TiNb2Co8Al (Fmm2)

This crystal was modelled from Ti3Co8Al (Pmmm; itself made from TiCo3 by substitution) by replacing 66.7% of the Ti by Nb in an ordered pattern.

The DFT code relaxed the cell in PBEsol, with the DFT code's soft PAW datasets, plane waves to 420 eV, Gaussian smearing of 0.1 eV. A copy was also relaxed with the machine-learned potential SevenNet-0 and r2SCAN.

Computing times, on virtual CPUs of a shared AMD EPYC server
Method | k-points | One run
PBEsol | 7×7×7 | 2.9 min on 6 CPUs
r2SCAN | 7×7×7 | 4.5 min on 2 CPUs
SevenNet-0 | n/a | under 1 s on 1 CPU
One run is the wall time to compute the 24-atom cell from scratch, at fixed geometry with those k-points, plus any analysis of its bands, orbitals and charges, which differs between methods.

The properties listed below are for a state with no moment on Co. The density of states is a broadened average over interpolated bands, and can be 20% or more from the value at the Fermi level itself. A review of the runs doubts the density of states, as the average over energy may be far from the value at the Fermi level itself, and can even change the other way.

data_TiNb2Co8Al
_symmetry_space_group_name_H-M 'Fmm2'
_symmetry_Int_Tables_number 42
_cell_length_a 6.959
_cell_length_b 7.289
_cell_length_c 22.216
_cell_angle_alpha 90
_cell_angle_beta 90
_cell_angle_gamma 90
loop_
_atom_site_label
_atom_site_fract_x
_atom_site_fract_y
_atom_site_fract_z
Al1 0 0.2534 0.2487
Ti1 0 0 0.6568
Nb1 0 0 0.1584
Nb2 0 0 0.8413
Nb3 0 0 0.3415
Ti2 0 0 0.0014
Nb4 0 0 0.5002
Co1 0.2487 0 0.2499
Co2 0.25 0.25 0.1624
Co3 0.2521 0 0.4197
Co4 0.25 0.25 0.3374
Co5 0 0.2509 0.4196
Co6 0.2505 0 0.0812
Co7 0.25 0.25 0.0003
Co8 0 0.25 0.0809

At 0 K, SevenNet-0 finds no imaginary vibration at the zone centre.

Property | PBEsol | SevenNet-0 | r2SCAN
Formation energy (eV/atom) | −0.290 | −0.272 | −0.110
Volume per atom (Å³) | 11.74 | 12.31 | 11.87
Bulk modulus (GPa) | n/a | 190 | n/a
Density of states within 0.4 eV of E_F (states/eV per atom) | 0.91 | n/a | 0.74

It has no band gap in PBEsol, and the states at the Fermi level are mainly Co d.